Computed properties of VPt2Se4Te2 (P-3m1)

The starting structure is that of PtSe2 (P-3m1), with 1/3 of the Se replaced by Te and 1/3 of the Pt replaced by V in one ordered arrangement.

How was it computed?
The geometry is from PBE+D3(BJ) (VASP, 500 eV cutoff) under symmetry constraints.

Computing times, on virtual CPUs of a shared server
Method | k-points | Work | Runs | Total CPU time
PBE+D3(BJ) (VASP) | 10×10×2 | 6 cells of 9 atoms, relaxed | 34 | 4.6 h
r2SCAN+rVV10 (VASP) | 10×10×2 | 2 cells of 9 atoms, fixed geometry | 8 | 3.8 h
This crystal was computed as one of a series. A total includes any relaxation, mostly from another method's geometry, and further runs for band edges, spin states, other properties or references, whose cells and meshes can differ.

A machine-learned potential finds that this structure, once disturbed, distorts and gains at least 5 meV per atom. The density of states is a broadened average over interpolated bands, and can be 20% or more from the value at the Fermi level itself. The spins were started parallel, and another order may lie lower.

Where are the atoms?
The crystal is trigonal (P-3m1). Its primitive cell in extended XYZ format, in Å:
9
Lattice="-1.9049 3.2994 0 -1.9049 -3.2994 0 0 0 15.4719" pbc="T T T"
V 0 0 0
Se -1.905 1.1 3.696
Se -1.905 -1.1 1.338
Se -1.905 1.1 14.134
Se -1.905 -1.1 11.776
Te -1.905 1.1 9.03
Te -1.905 -1.1 6.441
Pt 0 0 5.02
Pt 0 0 10.452

What does the calculation predict?
Method | Formation energy (eV/atom) | Spin moment per atom (μB) | Volume per atom (Å³) | Density of states at E_F (states/eV per atom)
PBE+D3(BJ) | −0.389 | 0.16 | 21.61 | 0.50

It has no band gap in PBE+D3(BJ), and the states at the Fermi level are mainly V d. Local-orbital PBE in the program CP2K has no result, as it didn't converge within the allowed steps.